Relaxed structures: GeSi3O8

One point defect at a time was put into GeSi3O8: Si vacancy (site 2 of 2); Li interstitial. The perfect cell has 24 atoms. Its lattice was held, and the atoms relaxed.

A neutral Si vacancy (site 2 of 2) in GeSi3O8 (Cmmm), 24-atom cell, spin-polarized, relaxed in r2SCAN (VASP):
{"group": "Immm", "cell": {"a": 5.971, "b": 6.019, "c": 10.909}, "sites": [["Ge", "4i", 0, 0, 0.2413], ["O", "4g", 0, 0.3209, 0], ["O", "4h", 0, 0.3046, 0.5], ["O", "8l", 0, 0.3112, 0.2467], ["O", "8m", 0.1971, 0, 0.3798], ["O", "8m", 0.2151, 0, 0.1257], ["Si", "2c", 0, 0, 0.5], ["Si", "4j", 0, 0.5, 0.1255], ["Si", "4j", 0, 0.5, 0.3762]]}

A neutral Li interstitial in GeSi3O8 (Cmmm), 24-atom cell, relaxed in r2SCAN (VASP):
{"group": "C2/m", "cell": {"a": 8.478, "b": 10.909, "c": 5.971, "beta": 134.77}, "sites": [["Ge", "4f", 0.25, 0.25, 0.5], ["Li", "2a", 0, 0, 0], ["O", "4i", 0.0567, 0, 0.78], ["O", "4i", 0.057, 0.5, 0.8002], ["O", "8j", 0.0676, 0.2496, 0.807], ["O", "8j", 0.234, 0.3831, 0.2826], ["O", "8j", 0.237, 0.1124, 0.2855], ["Si", "4i", 0.2298, 0.5, 0.4685], ["Si", "8j", 0.2481, 0.3759, 0.0044]]}

A neutral Li interstitial in GeSi3O8 (Cmmm), 24-atom cell, relaxed in PBEsol (Quantum ESPRESSO):
{"group": "C2/m", "cell": {"a": 8.505, "b": 10.934, "c": 5.989, "beta": 134.77}, "sites": [["Ge", "4f", 0.25, 0.25, 0.5], ["Li", "2a", 0, 0, 0], ["O", "4i", 0.0564, 0, 0.7798], ["O", "4i", 0.0572, 0.5, 0.7997], ["O", "8j", 0.0677, 0.2496, 0.8065], ["O", "8j", 0.2336, 0.3831, 0.2822], ["O", "8j", 0.2366, 0.1124, 0.2852], ["Si", "4i", 0.2303, 0.5, 0.4691], ["Si", "8j", 0.2482, 0.3759, 0.0041]]}
